Relaxed structures: MgPb3SnTe5

The Mg and Pb atoms of MgPb3SnTe5 were arranged in different patterns on the sites that they share. All patterns used one cell of 20 atoms with 8 of these sites, and the atoms and the lattice relaxed.

MgPb3SnTe5 (R3m), R3m order with 29% unlike pairs, relaxed in r2SCAN (VASP):
{"group": "R3m", "cell": {"a": 4.511, "c": 55.585}, "sites": [["Mg", "3a", 0, 0, 0.1996], ["Pb", "3a", 0, 0, 0.5971], ["Pb", "3a", 0, 0, 0.8021], ["Pb", "3a", 0, 0, 0.9998], ["Sn", "3a", 0, 0, 0.4011], ["Te", "3a", 0, 0, 0.1005], ["Te", "3a", 0, 0, 0.2987], ["Te", "3a", 0, 0, 0.5045], ["Te", "3a", 0, 0, 0.7017], ["Te", "3a", 0, 0, 0.8949]]}

MgPb3SnTe5 (R3m), R3m order with 29% unlike pairs, relaxed in PBEsol (VASP):
{"group": "R3m", "cell": {"a": 4.461, "c": 54.725}, "sites": [["Mg", "3a", 0, 0, 0.1996], ["Pb", "3a", 0, 0, 0.5971], ["Pb", "3a", 0, 0, 0.8021], ["Pb", "3a", 0, 0, 0.9999], ["Sn", "3a", 0, 0, 0.4012], ["Te", "3a", 0, 0, 0.1005], ["Te", "3a", 0, 0, 0.2987], ["Te", "3a", 0, 0, 0.5043], ["Te", "3a", 0, 0, 0.7017], ["Te", "3a", 0, 0, 0.895]]}

MgPb3SnTe5 (R3m), R3m order with 21% unlike pairs, relaxed in r2SCAN (VASP):
{"group": "R3m", "cell": {"a": 4.514, "c": 111.095}, "sites": [["Mg", "3a", 0, 0, 0.0987], ["Mg", "3a", 0, 0, 0.7014], ["Pb", "3a", 0, 0, 0.0027], ["Pb", "3a", 0, 0, 0.1987], ["Pb", "3a", 0, 0, 0.4001], ["Pb", "3a", 0, 0, 0.4972], ["Pb", "3a", 0, 0, 0.6016], ["Pb", "3a", 0, 0, 0.9001], ["Sn", "3a", 0, 0, 0.3022], ["Sn", "3a", 0, 0, 0.7967], ["Te", "3a", 0, 0, 0.0491], ["Te", "3a", 0, 0, 0.1465], ["Te", "3a", 0, 0, 0.251], ["Te", "3a", 0, 0, 0.3539], ["Te", "3a", 0, 0, 0.4466], ["Te", "3a", 0, 0, 0.5495], ["Te", "3a", 0, 0, 0.652], ["Te", "3a", 0, 0, 0.7514], ["Te", "3a", 0, 0, 0.848], ["Te", "3a", 0, 0, 0.9526]]}

MgPb3SnTe5 (R3m), R3m order with 21% unlike pairs, relaxed in PBEsol (VASP):
{"group": "R3m", "cell": {"a": 4.464, "c": 109.353}, "sites": [["Mg", "3a", 0, 0, 0.2986], ["Mg", "3a", 0, 0, 0.9012], ["Pb", "3a", 0, 0, 0.0999], ["Pb", "3a", 0, 0, 0.3984], ["Pb", "3a", 0, 0, 0.5028], ["Pb", "3a", 0, 0, 0.5998], ["Pb", "3a", 0, 0, 0.8013], ["Pb", "3a", 0, 0, 0.9973], ["Sn", "3a", 0, 0, 0.2032], ["Sn", "3a", 0, 0, 0.6978], ["Te", "3a", 0, 0, 0.0475], ["Te", "3a", 0, 0, 0.152], ["Te", "3a", 0, 0, 0.2486], ["Te", "3a", 0, 0, 0.3481], ["Te", "3a", 0, 0, 0.4505], ["Te", "3a", 0, 0, 0.5533], ["Te", "3a", 0, 0, 0.6462], ["Te", "3a", 0, 0, 0.7491], ["Te", "3a", 0, 0, 0.8535], ["Te", "3a", 0, 0, 0.9509]]}

MgPb3SnTe5 (R-3m), R3m order with 14% unlike pairs, relaxed in PBEsol (VASP):
{"group": "R-3m", "cell": {"a": 4.466, "c": 109.259}, "sites": [["Mg", "6c", 0, 0, 0.1979], ["Pb", "6c", 0, 0, 0.1034], ["Pb", "6c", 0, 0, 0.2994], ["Pb", "6c", 0, 0, 0.4021], ["Sn", "3a", 0, 0, 0], ["Sn", "3b", 0, 0, 0.5], ["Te", "6c", 0, 0, 0.0513], ["Te", "6c", 0, 0, 0.1498], ["Te", "6c", 0, 0, 0.2473], ["Te", "6c", 0, 0, 0.3497], ["Te", "6c", 0, 0, 0.4545]]}

MgPb3SnTe5 (R3m), R3m order with 7% unlike pairs, relaxed in r2SCAN (VASP):
{"group": "R3m", "cell": {"a": 4.511, "c": 111.259}, "sites": [["Mg", "3a", 0, 0, 0.302], ["Mg", "3a", 0, 0, 0.9984], ["Pb", "3a", 0, 0, 0.0981], ["Pb", "3a", 0, 0, 0.3967], ["Pb", "3a", 0, 0, 0.501], ["Pb", "3a", 0, 0, 0.6035], ["Pb", "3a", 0, 0, 0.7996], ["Pb", "3a", 0, 0, 0.9022], ["Sn", "3a", 0, 0, 0.2016], ["Sn", "3a", 0, 0, 0.6962], ["Te", "3a", 0, 0, 0.046], ["Te", "3a", 0, 0, 0.1505], ["Te", "3a", 0, 0, 0.2529], ["Te", "3a", 0, 0, 0.3462], ["Te", "3a", 0, 0, 0.449], ["Te", "3a", 0, 0, 0.5514], ["Te", "3a", 0, 0, 0.6504], ["Te", "3a", 0, 0, 0.7475], ["Te", "3a", 0, 0, 0.852], ["Te", "3a", 0, 0, 0.9548]]}

MgPb3SnTe5 (R3m), R3m order with 7% unlike pairs, relaxed in PBEsol (VASP):
{"group": "R3m", "cell": {"a": 4.459, "c": 109.582}, "sites": [["Mg", "3a", 0, 0, 0.0015], ["Mg", "3a", 0, 0, 0.6979], ["Pb", "3a", 0, 0, 0.0978], ["Pb", "3a", 0, 0, 0.2004], ["Pb", "3a", 0, 0, 0.3964], ["Pb", "3a", 0, 0, 0.4989], ["Pb", "3a", 0, 0, 0.6033], ["Pb", "3a", 0, 0, 0.9018], ["Sn", "3a", 0, 0, 0.3037], ["Sn", "3a", 0, 0, 0.7984], ["Te", "3a", 0, 0, 0.0454], ["Te", "3a", 0, 0, 0.1481], ["Te", "3a", 0, 0, 0.2525], ["Te", "3a", 0, 0, 0.3496], ["Te", "3a", 0, 0, 0.4487], ["Te", "3a", 0, 0, 0.551], ["Te", "3a", 0, 0, 0.6538], ["Te", "3a", 0, 0, 0.7472], ["Te", "3a", 0, 0, 0.8496], ["Te", "3a", 0, 0, 0.954]]}
